Relaxed structures: Na2NiO2

One point defect at a time was put into Na2NiO2: O vacancy (6-fold site); Ni vacancy. The perfect cell has 30 atoms. Its lattice was held, and the atoms relaxed.

A neutral O vacancy (6-fold site) in Na2NiO2 (Cmc21), 30-atom cell, relaxed in r2SCAN:
29
Lattice="4.2085 -5.0059 0 -4.2085 -5.0059 0 0 0 -8.277" pbc="T T T"
Na 1.403 -3.931 -8.241
Na -0.053 -6.576 -6.784
Na 2.859 -6.576 -6.784
Na -2.806 -6.466 -6.835
O -0.032 -9.814 -6.165
O -1.371 -4.808 -6.165
Ni -2.806 -3.803 -5.429
Ni 0.076 -3.788 -5.433
Ni 2.73 -3.788 -5.433
O 1.403 -2.816 -4.675
O 0.022 -7.81 -4.625
O -1.425 -2.804 -4.625
Na -1.39 -6.039 -4.163
Na -0.013 -1.033 -4.163
Na 1.403 -6.061 -4.045
Na -2.806 -3.523 -2.689
Na -0.009 -3.501 -2.676
Na 2.814 -3.501 -2.676
O -1.4 -5.218 -2.015
O -0.003 -0.212 -2.015
O 1.403 -5.174 -1.945
Ni -2.806 -6.226 -1.294
Ni 0.002 -6.202 -1.251
Ni 2.804 -6.202 -1.251
O -1.402 -7.212 -0.512
O -0.001 -2.206 -0.512
O 1.403 -7.166 -0.427
Na 0 -8.971 -0.008
Na -1.403 -3.965 -0.008

A neutral O vacancy (6-fold site) in Na2NiO2 (Cmc21), 30-atom cell, relaxed in PBEsol:
29
Lattice="4.2124 -5.0066 0 -4.2124 -5.0066 0 0 0 -8.3196" pbc="T T T"
Na 1.404 -3.939 -8.27
Na -2.808 -6.452 -6.874
Na -0.049 -6.565 -6.817
Na 2.857 -6.565 -6.817
O -0.029 -9.799 -6.19
O -1.375 -4.793 -6.19
Ni -2.808 -3.799 -5.46
Ni 0.077 -3.781 -5.464
Ni 2.731 -3.781 -5.464
O 0.023 -7.821 -4.655
O -1.427 -2.815 -4.655
O 1.404 -2.828 -4.716
Na -1.391 -6.036 -4.184
Na -0.014 -1.029 -4.184
Na 1.404 -6.057 -4.067
Na -2.808 -3.53 -2.702
Na -0.01 -3.506 -2.681
Na 2.818 -3.506 -2.681
O -1.401 -5.236 -2.023
O -0.003 -0.23 -2.023
O 1.404 -5.187 -1.949
Ni -2.808 -6.233 -1.304
Ni 0.002 -6.208 -1.259
Ni 2.806 -6.208 -1.259
O -1.404 -7.206 -0.522
O 0 -2.199 -0.522
O 1.404 -7.156 -0.435
Na 0 -8.976 -0.004
Na -1.404 -3.97 -0.004

A neutral Ni vacancy in Na2NiO2 (Cmc21), 30-atom cell, spin-polarized, relaxed in r2SCAN:
29
Lattice="4.2085 -5.0059 0 -4.2085 -5.0059 0 0 0 -8.277" pbc="T T T"
Na 1.403 -3.799 -8.185
Na -2.806 -6.346 -7.206
Na 0.019 -6.56 -6.767
Na 2.787 -6.56 -6.767
O 0 -9.774 -6.178
O -1.403 -4.768 -6.178
O 1.403 -4.811 -6.082
Ni -2.806 -3.78 -5.432
Ni 0.001 -3.796 -5.389
Ni 2.804 -3.796 -5.389
O 0.008 -7.806 -4.652
O -1.411 -2.8 -4.652
O 1.403 -2.865 -4.541
Na -1.416 -6.047 -4.205
Na 0.013 -1.041 -4.205
Na 1.403 -6.019 -3.979
Na -2.806 -3.764 -2.66
Na 0.048 -3.335 -2.574
Na 2.757 -3.335 -2.574
O -1.153 -5.194 -2.147
O 3.959 -5.194 -2.147
O 1.403 -5.178 -1.786
Ni 0.001 -6.244 -1.254
Ni 2.805 -6.244 -1.254
O 1.403 -7.304 -0.537
O -1.209 -7.218 -0.37
O -0.194 -2.212 -0.37
Na 0.017 -9.087 -0.107
Na -1.419 -4.081 -0.107

A neutral Ni vacancy in Na2NiO2 (Cmc21), 30-atom cell, spin-polarized, relaxed in PBEsol:
29
Lattice="4.2124 -5.0066 0 -4.2124 -5.0066 0 0 0 -8.3196" pbc="T T T"
Na 1.404 -3.85 -8.265
Na -2.808 -6.387 -7.246
Na 0.006 -6.548 -6.818
Na 2.802 -6.548 -6.818
O 0.003 -9.764 -6.193
O -1.407 -4.757 -6.193
O 1.404 -4.797 -6.108
Ni -2.808 -3.776 -5.46
Ni 0.002 -3.791 -5.421
Ni 2.806 -3.791 -5.421
O 0.007 -7.814 -4.69
O -1.412 -2.807 -4.69
O 1.404 -2.864 -4.589
Na -1.408 -6.041 -4.206
Na 0.004 -1.034 -4.206
Na 1.404 -6.025 -4.012
Na -2.808 -3.737 -2.667
Na 0.049 -3.351 -2.562
Na 2.759 -3.351 -2.562
O -1.18 -5.205 -2.124
O 3.988 -5.205 -2.124
O 1.404 -5.195 -1.88
Ni -0.01 -6.234 -1.263
Ni 2.818 -6.234 -1.263
O 1.404 -7.231 -0.546
O -1.216 -7.246 -0.375
O -0.188 -2.239 -0.375
Na 0.018 -9.079 -0.087
Na -1.422 -4.072 -0.087
